Relaxed structures: Cu2In

The crystal structure of Cu2In was changed from P63/mmc to I4/mmm or C2/m. The composition was held, and the atoms and the lattice relaxed within each structure's symmetry.

Cu2In (P63/mmc), unstable to distortion according to a learned potential, relaxed in r2SCAN (VASP):
{"group": "P6_3/mmc", "cell": {"a": 4.416, "c": 5.297}, "sites": [["Cu", "2a", 0, 0, 0], ["Cu", "2c", "1/3", "2/3", 0.25], ["In", "2d", "1/3", "2/3", 0.75]]}

Cu2In (P63/mmc), unstable to distortion according to a learned potential, relaxed in AM05 (SIESTA):
{"group": "P6_3/mmc", "cell": {"a": 4.391, "c": 5.285}, "sites": [["Cu", "2a", 0, 0, 0], ["Cu", "2c", "1/3", "2/3", 0.25], ["In", "2d", "1/3", "2/3", 0.75]]}

Cu2In (I4/mmm), unstable to distortion according to a learned potential, relaxed in r2SCAN (VASP):
{"group": "I4/mmm", "cell": {"a": 3.191, "c": 8.711}, "sites": [["Cu", "4e", 0, 0, 0.3159], ["In", "2a", 0, 0, 0]]}

Cu2In (I4/mmm), unstable to distortion according to a learned potential, relaxed in PBEsol (VASP):
{"group": "I4/mmm", "cell": {"a": 3.178, "c": 8.642}, "sites": [["Cu", "4e", 0, 0, 0.3165], ["In", "2a", 0, 0, 0]]}

Cu2In (I4/mmm), unstable to distortion according to a learned potential, relaxed in AM05 (SIESTA):
{"group": "I4/mmm", "cell": {"a": 3.15, "c": 8.724}, "sites": [["Cu", "4e", 0, 0, 0.3167], ["In", "2a", 0, 0, 0]]}

Cu2In (C2/m), relaxed in r2SCAN (VASP):
{"group": "C2/m", "cell": {"a": 9.9, "b": 3.043, "c": 6.394, "beta": 110.78}, "sites": [["Cu", "4i", 0.031, 0, 0.2267], ["Cu", "4i", 0.1535, 0.5, 0.038], ["In", "4i", 0.1612, 0.5, 0.6218]]}

Cu2In (C2/m), relaxed in AM05 (SIESTA):
{"group": "C2/m", "cell": {"a": 9.918, "b": 2.996, "c": 6.341, "beta": 111.0}, "sites": [["Cu", "4i", 0.0297, 0, 0.2233], ["Cu", "4i", 0.1551, 0.5, 0.04], ["In", "4i", 0.1601, 0.5, 0.6188]]}
